Relaxed structures: MgSnN2

In MgSnN2, one N atom in 14 (next to 3 Mg and 1 Sn) was replaced by C, O or S. All runs used one cell of 28 atoms, in which the atoms and the lattice relaxed.

C substituting for N (next to 3 Mg and 1 Sn) in MgSnN2 (R3m), 1 in 14, spin-polarized, relaxed in PBEsol (VASP):
{"group": "R3", "cell": {"a": 9.024, "c": 16.935}, "sites": [["C", "3a", 0, 0, 0.1967], ["Mg", "3a", 0, 0, 0.5673], ["Mg", "9b", 0.05, 0.2492, 0.2365], ["Mg", "9b", 0.1408, 0.7134, 0.5668], ["N", "3a", 0, 0, 0.6949], ["N", "9b", 0.047, 0.236, 0.863], ["N", "9b", 0.0482, 0.2404, 0.3624], ["N", "9b", 0.1404, 0.7147, 0.6927], ["N", "9b", 0.1435, 0.7132, 0.1952], ["Sn", "3a", 0, 0, 0.075], ["Sn", "9b", 0.0497, 0.2387, 0.7451], ["Sn", "9b", 0.1428, 0.7148, 0.0771]]}

O substituting for N (next to 3 Mg and 1 Sn) in MgSnN2 (R3m), 1 in 14, relaxed in PBEsol (VASP):
{"group": "R3", "cell": {"a": 9.043, "c": 16.777}, "sites": [["Mg", "3a", 0, 0, 0.4325], ["Mg", "9b", 0.0494, 0.8106, 0.0996], ["Mg", "9b", 0.1412, 0.4267, 0.4322], ["N", "3a", 0, 0, 0.3052], ["N", "9b", 0.0484, 0.8098, 0.9708], ["N", "9b", 0.0493, 0.8089, 0.4697], ["N", "9b", 0.1431, 0.426, 0.8032], ["N", "9b", 0.1448, 0.4303, 0.3058], ["O", "3a", 0, 0, 0.8055], ["Sn", "3a", 0, 0, 0.9286], ["Sn", "9b", 0.0479, 0.8103, 0.5889], ["Sn", "9b", 0.1418, 0.4298, 0.9226]]}

S substituting for N (next to 3 Mg and 1 Sn) in MgSnN2 (R3m), 1 in 14, relaxed in PBEsol (VASP):
{"group": "R3", "cell": {"a": 9.163, "c": 16.911}, "sites": [["Mg", "3a", 0, 0, 0.2808], ["Mg", "9b", 0.055, 0.4449, 0.6202], ["Mg", "9b", 0.1365, 0.7091, 0.2801], ["N", "3a", 0, 0, 0.4097], ["N", "9b", 0.0418, 0.2307, 0.5786], ["N", "9b", 0.0485, 0.2419, 0.0774], ["N", "9b", 0.1383, 0.7157, 0.4077], ["N", "9b", 0.1438, 0.7094, 0.9092], ["S", "3a", 0, 0, 0.9148], ["Sn", "3a", 0, 0, 0.7726], ["Sn", "9b", 0.0476, 0.2361, 0.4602], ["Sn", "9b", 0.1444, 0.7144, 0.7907]]}
